Relaxed structures: WMoSe2Te2

One point defect at a time was put into WMoSe2Te2: Mo-on-Te antisite; W vacancy; W interstitial. The perfect cell has 24 atoms. Its lattice was held, and the atoms relaxed.

A neutral Mo-on-Te antisite in WMoSe2Te2 (P-6m2), 24-atom cell, relaxed in rev-vdW-DF2 (VASP):
{"group": "P3m1", "cell": {"a": 6.824, "c": 13.613}, "sites": [["Mo", "1a", 0, 0, 0.8778], ["Mo", "1b", "1/3", "2/3", 0.9961], ["Mo", "3d", 0.3155, 0.1578, 0.9941], ["Se", "1b", "1/3", "2/3", 0.3801], ["Se", "1b", "1/3", "2/3", 0.6231], ["Se", "3d", 0.331, 0.1655, 0.6223], ["Se", "3d", 0.3348, 0.1674, 0.38], ["Te", "1a", 0, 0, 0.1443], ["Te", "3d", 0.0009, 0.5005, 0.8588], ["Te", "3d", 0.0015, 0.5007, 0.1358], ["W", "1a", 0, 0, 0.5001], ["W", "3d", 0.0011, 0.5005, 0.5018]]}

A neutral W interstitial in WMoSe2Te2 (P-6m2), 24-atom cell, relaxed in rev-vdW-DF2 (VASP):
{"group": "P3m1", "cell": {"a": 6.824, "c": 13.613}, "sites": [["Mo", "1c", "2/3", "1/3", 0.9917], ["Mo", "3d", 0.1833, 0.3667, 0.9927], ["Se", "1a", 0, 0, 0.3699], ["Se", "1a", 0, 0, 0.6247], ["Se", "3d", 0.0098, 0.5049, 0.6193], ["Se", "3d", 0.5011, 0.0022, 0.3796], ["Te", "1b", "1/3", "2/3", 0.1418], ["Te", "1b", "1/3", "2/3", 0.8429], ["Te", "3d", 0.3217, 0.1608, 0.8586], ["Te", "3d", 0.3306, 0.1653, 0.1257], ["W", "1c", "2/3", "1/3", 0.5016], ["W", "1c", "2/3", "1/3", 0.7297], ["W", "3d", 0.157, 0.3139, 0.497]]}
